Relaxed structures: IrPt2

In IrPt2, every Ir atom was replaced by Ru, Rh or Au. Each began in the structure of IrPt2, and the atoms and the lattice relaxed within its symmetry.

IrPt2 (P-3m1), relaxed in LDA (ABINIT):
{"group": "P-3m1", "cell": {"a": 2.742, "c": 6.65}, "sites": [["Ir", "1a", 0, 0, 0], ["Pt", "2d", "1/3", "2/3", 0.3291]]}

IrPt2 (P-3m1), relaxed in r2SCAN-L (VASP):
{"group": "P-3m1", "cell": {"a": 2.799, "c": 6.766}, "sites": [["Ir", "1a", 0, 0, 0], ["Pt", "2d", "1/3", "2/3", 0.3287]]}

IrPt2 (P-3m1), relaxed in LAK (VASP):
{"group": "P-3m1", "cell": {"a": 2.816, "c": 6.79}, "sites": [["Ir", "1a", 0, 0, 0], ["Pt", "2d", "1/3", "2/3", 0.3275]]}

RuPt2 (P-3m1), relaxed in r2SCAN (VASP):
{"group": "P-3m1", "cell": {"a": 2.752, "c": 6.74}, "sites": [["Pt", "2d", "1/3", "2/3", 0.3238], ["Ru", "1a", 0, 0, 0]]}

RuPt2 (P-3m1), relaxed in LDA (ABINIT):
{"group": "P-3m1", "cell": {"a": 2.718, "c": 6.657}, "sites": [["Pt", "2d", "1/3", "2/3", 0.3246], ["Ru", "1a", 0, 0, 0]]}

RuPt2 (P-3m1), relaxed in r2SCAN-L (VASP):
{"group": "P-3m1", "cell": {"a": 2.773, "c": 6.782}, "sites": [["Pt", "2d", "1/3", "2/3", 0.3236], ["Ru", "1a", 0, 0, 0]]}

RuPt2 (P-3m1), relaxed in LAK (VASP):
{"group": "P-3m1", "cell": {"a": 2.791, "c": 6.833}, "sites": [["Pt", "2d", "1/3", "2/3", 0.3218], ["Ru", "1a", 0, 0, 0]]}

RhPt2 (P-3m1), relaxed in r2SCAN (VASP):
{"group": "P-3m1", "cell": {"a": 2.761, "c": 6.741}, "sites": [["Pt", "2d", "1/3", "2/3", 0.3277], ["Rh", "1a", 0, 0, 0]]}

RhPt2 (P-3m1), relaxed in LDA (ABINIT):
{"group": "P-3m1", "cell": {"a": 2.724, "c": 6.655}, "sites": [["Pt", "2d", "1/3", "2/3", 0.328], ["Rh", "1a", 0, 0, 0]]}

RhPt2 (P-3m1), relaxed in r2SCAN-L (VASP):
{"group": "P-3m1", "cell": {"a": 2.783, "c": 6.783}, "sites": [["Pt", "2d", "1/3", "2/3", 0.3276], ["Rh", "1a", 0, 0, 0]]}

RhPt2 (P-3m1), relaxed in LAK (VASP):
{"group": "P-3m1", "cell": {"a": 2.803, "c": 6.856}, "sites": [["Pt", "2d", "1/3", "2/3", 0.3269], ["Rh", "1a", 0, 0, 0]]}

AuPt2 (P-3m1), relaxed in LDA (ABINIT):
{"group": "P-3m1", "cell": {"a": 2.77, "c": 6.901}, "sites": [["Au", "1a", 0, 0, 0], ["Pt", "2d", "1/3", "2/3", 0.3368]]}

AuPt2 (P-3m1), relaxed in r2SCAN-L (VASP):
{"group": "P-3m1", "cell": {"a": 2.831, "c": 7.092}, "sites": [["Au", "1a", 0, 0, 0], ["Pt", "2d", "1/3", "2/3", 0.3372]]}

AuPt2 (P-3m1), relaxed in LAK (VASP):
{"group": "P-3m1", "cell": {"a": 2.855, "c": 7.23}, "sites": [["Au", "1a", 0, 0, 0], ["Pt", "2d", "1/3", "2/3", 0.3379]]}

AuPt2 (P-3m1), held on the lattice of IrPt2, relaxed in r2SCAN (VASP):
{"group": "P-3m1", "cell": {"a": 2.78, "c": 6.715}, "sites": [["Au", "1a", 0, 0, 0], ["Pt", "2d", "1/3", "2/3", 0.336]]}

AuPt2 (P-3m1), held on the lattice of IrPt2, relaxed in PBEsol (VASP):
{"group": "P-3m1", "cell": {"a": 2.761, "c": 6.68}, "sites": [["Au", "1a", 0, 0, 0], ["Pt", "2d", "1/3", "2/3", 0.3359]]}

AuPt2 (P-3m1), held on the lattice of IrPt2, relaxed in LDA (ABINIT):
{"group": "P-3m1", "cell": {"a": 2.741, "c": 6.65}, "sites": [["Au", "1a", 0, 0, 0], ["Pt", "2d", "1/3", "2/3", 0.3359]]}

AuPt2 (P-3m1), held on the lattice of IrPt2, relaxed in r2SCAN-L (VASP):
{"group": "P-3m1", "cell": {"a": 2.799, "c": 6.766}, "sites": [["Au", "1a", 0, 0, 0], ["Pt", "2d", "1/3", "2/3", 0.3361]]}

AuPt2 (P-3m1), held on the lattice of IrPt2, relaxed in LAK (VASP):
{"group": "P-3m1", "cell": {"a": 2.816, "c": 6.79}, "sites": [["Au", "1a", 0, 0, 0], ["Pt", "2d", "1/3", "2/3", 0.3365]]}
